Relaxed structures: Zr2Ge2PCl

In Zr2Ge2PCl, one Ge atom in 8 was replaced by As or Sn. All runs used one cell of 24 atoms, in which the atoms and the lattice relaxed.

As substituting for Ge in Zr2Ge2PCl (P4mm), 1 in 8, relaxed in PBE (VASP):
{"group": "Imm2", "cell": {"a": 7.411, "b": 7.415, "c": 16.159}, "sites": [["As", "2a", 0, 0, 0.9973], ["Cl", "4c", 0.2488, 0, 0.8128], ["Cl", "4c", 0.25, 0.5, 0.8118], ["Ge", "2a", 0, 0, 0.4982], ["Ge", "2b", 0, 0.5, 0.4981], ["Ge", "2b", 0, 0.5, 0.9994], ["Ge", "8e", 0.2468, 0.2468, 0.499], ["P", "4d", 0, 0.2496, 0.1901], ["P", "4d", 0, 0.2509, 0.6906], ["Zr", "4c", 0.2493, 0.5, 0.6353], ["Zr", "4c", 0.25, 0.5, 0.1367], ["Zr", "4d", 0, 0.2499, 0.3633], ["Zr", "4d", 0, 0.252, 0.8649]]}

Sn substituting for Ge in Zr2Ge2PCl (P4mm), 1 in 8, relaxed in PBE (VASP):
{"group": "Imm2", "cell": {"a": 7.451, "b": 7.457, "c": 16.234}, "sites": [["Cl", "4d", 0, 0.2472, 0.9381], ["Cl", "4d", 0, 0.2488, 0.438], ["Ge", "2a", 0, 0, 0.7514], ["Ge", "2b", 0, 0.5, 0.2506], ["Ge", "2b", 0, 0.5, 0.7512], ["Ge", "8e", 0.2444, 0.2445, 0.7516], ["P", "4c", 0.249, 0, 0.5598], ["P", "4c", 0.2497, 0, 0.0596], ["Sn", "2a", 0, 0, 0.2507], ["Zr", "4c", 0.2416, 0.5, 0.8888], ["Zr", "4c", 0.248, 0.5, 0.3861], ["Zr", "4d", 0, 0.251, 0.6132], ["Zr", "4d", 0, 0.2552, 0.1113]]}
